Monoclinic Zn3CdTeSe2S from first principles

This crystal was derived from ZnSe (F-43m) by replacing 25% of the Se by S in an ordered pattern, then replacing 33.3% of the Se by Te in an ordered pattern, then replacing 25% of the Zn by Cd in an ordered pattern.

We optimised the atoms and lattice with plane-wave r2SCAN in VASP, keeping the symmetry. We then ran the hybrid HSE06@PBE (GPAW) on the result. For comparison we relaxed it with PBEsol (VASP).

Computing times, on virtual CPUs of a shared server
Method | k-points | One run
r2SCAN (VASP) | 5×5×5 | not given
r2SCAN (GPAW) | 5×5×5 | 4.4 min on 8 CPUs
PBEsol (VASP) | 5×5×5 | not given
rSCAN (VASP) | 5×5×5 | not given
HSE06@PBE (GPAW) | 3×3×3 | 3.8 min on 2 CPUs
One run is the wall time to compute the 8-atom cell from scratch, at fixed geometry with those k-points, plus any analysis of its bands, orbitals and charges, which differs between methods.

Spin-orbit coupling is left out of the properties listed below, though the crystal holds Te. The formation energy's elemental references include the S8 molecule.

Method | Band gap (eV) | Formation energy (eV/atom) | Volume per atom (Å³) | Harmonic-mean electron mass (m_e)
r2SCAN | 1.33 | −0.743 | 24.73 | 0.132
HSE06@PBE | 1.68 | n/a | n/a | n/a
PBEsol | 0.79 | −0.570 | 24.27 | 0.091

In r2SCAN the gap is direct in this ordered cell; the valence edge is mainly Se p and Te p.

At 0 K, the machine-learned potential PET-OMAD-S finds no imaginary vibration in a supercell of 64 atoms. Its r2SCAN energy of mixing from Zn4TeSe2S and Cd4TeSe2S in the P-42m structure is +13 meV/atom.

The crystal is monoclinic (Cm). Its primitive cell in extended XYZ format, in Å:
8
Lattice="-0.0017 5.8274 0.0182 5.8274 -0.0017 0.0182 -0.0183 -0.0183 -5.8271" pbc="T T T"
Cd 0.1 0.1 -0.028
Zn 2.807 2.807 -5.809
Zn 0.08 2.824 -2.895
Zn 2.824 0.08 -2.895
S 1.505 1.505 -4.275
Te 4.297 4.297 -4.291
Se 1.511 4.281 -1.503
Se 4.281 1.511 -1.503